TaWRu4Pt2 (I4/mmm)

TaWRu4Pt2 was modelled from TaRu2Ni (P4/mmm) by replacing 50% of the Ta by Nb in an ordered pattern, then replacing Ni by Pt, then replacing Nb by W.

The geometry is from r2SCAN (our DFT code, 500 eV cutoff) under symmetry constraints. Values from the hybrid HSE06 (our DFT code), PBEsol (our DFT code) and the machine-learned potential SevenNet-l3i5 follow a separate relaxation.

Computing times, on virtual CPUs of a shared AMD EPYC server
Method | k-points | One run
r2SCAN (our DFT code) | 9×9×9 | 81 s on 1 CPU
r2SCAN (VASP) | 9×9×9 | not given
PBEsol (our DFT code) | 9×9×9 | 55 s on 1 CPU
r2SCAN+rVV10 (our DFT code) | 9×9×9 | 45 s on 1 CPU
HSE06 (our DFT code) | 7×7×7 | 40 s on 8 CPUs
SevenNet-l3i5 | n/a | under 1 s on 1 CPU
One run is the wall time to compute the 8-atom cell from scratch, at fixed geometry with those k-points, plus any analysis of its bands, orbitals and charges, which differs between methods.

HSE06 tends to make a metal's bands too wide and its moments too large, so a GGA is often nearer to measurement. The density of states is a broadened average over interpolated bands, and can be 20% or more from the value at the Fermi level itself.

The crystal is tetragonal (I4/mmm). Its primitive cell in extended XYZ format, in Å:
8
Lattice="3.906 0 3.8134 0 3.906 3.8134 -3.906 0 3.8134" pbc="T T T"
Pt -1.953 1.953 3.813
Pt 1.953 1.953 3.813
Ru 0 1.953 1.907
Ru 0 1.953 5.72
Ru 1.953 0 1.907
Ru -1.953 0 1.907
W 0 0 0
Ta 0 0 3.813

Formation energy (eV/atom): r2SCAN gives −0.348, HSE06 gives −0.444, PBEsol gives −0.333, SevenNet-l3i5 gives −0.255
Volume per atom (Å³): r2SCAN gives 14.54, HSE06 gives 14.35, PBEsol gives 14.35, SevenNet-l3i5 gives 15.09
Bulk modulus (GPa): HSE06 gives 334, PBEsol gives 326, SevenNet-l3i5 gives 281
Density of states at E_F (states/eV per atom): r2SCAN gives 0.51, HSE06 gives 0.30, PBEsol gives 0.58
Shear modulus (GPa): HSE06 gives 210, PBEsol gives 197, SevenNet-l3i5 gives 77
Debye temperature from elasticity (K): HSE06 gives 480, PBEsol gives 467, SevenNet-l3i5 gives 298

It has no band gap in r2SCAN, and the states at the Fermi level are mainly Ru d. It has none in HSE06 either.

At 0 K, r2SCAN finds no imaginary vibration at the zone centre, though HSE06 finds it unstable, with imaginary vibration at the zone centre (down to 25i cm⁻¹).